Crystal record: Hf2Ta5NbC8 (R3m)

The starting structure is that of TaC (Fm-3m), with 1/8 of the Ta replaced by Nb and 1/4 of the Ta replaced by Hf in one ordered arrangement.

Method
We optimised the atoms and lattice with plane-wave r2SCAN in our DFT code, keeping the symmetry. For comparison we relaxed it with PBEsol (our DFT code) and the machine-learned potential PET-MAD-S 1.6.

Computing times, on virtual CPUs of a shared AMD EPYC server
Method | k-points | One run
r2SCAN (our DFT code) | 12×12×12 | 2.3 min on 6 CPUs
PBEsol (our DFT code) | 12×12×12 | 2.2 min on 4 CPUs
r2SCAN+SOC (our DFT code) | 12×12×12 | 4 min on 8 CPUs
MS-B86bl (VASP) | 12×12×12 | not given
PET-MAD-S 1.6 | n/a | under 1 s on 1 CPU
One run is the wall time to compute the 16-atom cell from scratch, at fixed geometry with those k-points, plus any analysis of its bands, orbitals and charges, which differs between methods.

The formation energy's elemental references include diamond-cubic C. The density of states is a broadened average over interpolated bands, and can be 20% or more from the value at the Fermi level itself. The k-mesh alone can make changes of about 3% in the density of states, so its trend here is hardly resolved.

Structure
The crystal is trigonal (R3m). Its primitive cell in POSCAR format:
Hf2Ta5NbC8
1.0
1.5941 2.761 0
-1.5941 2.761 0
0 -1.8407 20.7797
C Nb Hf Ta
8 1 2 5
Direct
0.6868 0.6868 0.0603
0.061 0.061 0.183
0.4381 0.4381 0.3144
0.8121 0.8121 0.4363
0.1871 0.1871 0.5613
0.5641 0.5641 0.6922
0.9383 0.9383 0.8148
0.3125 0.3125 0.9376
0.4994 0.4994 0.4983
0.7495 0.7495 0.2486
0.8753 0.8753 0.6259
0.9999 0.9999 0.9997
0.3738 0.3738 0.1214
0.1255 0.1255 0.3766
0.2513 0.2513 0.7539
0.6252 0.6252 0.8755

Stability
At 0 K, PBEsol finds no imaginary vibration at the zone centre.

Properties
Property | r2SCAN | PBEsol | PET-MAD-S 1.6
Formation energy (eV/atom) | −0.856 | −0.778 | −0.843
Bulk modulus (GPa) | n/a | n/a | 250
Density of states within 0.4 eV of E_F (states/eV per atom) | 0.27 | 0.28 | n/a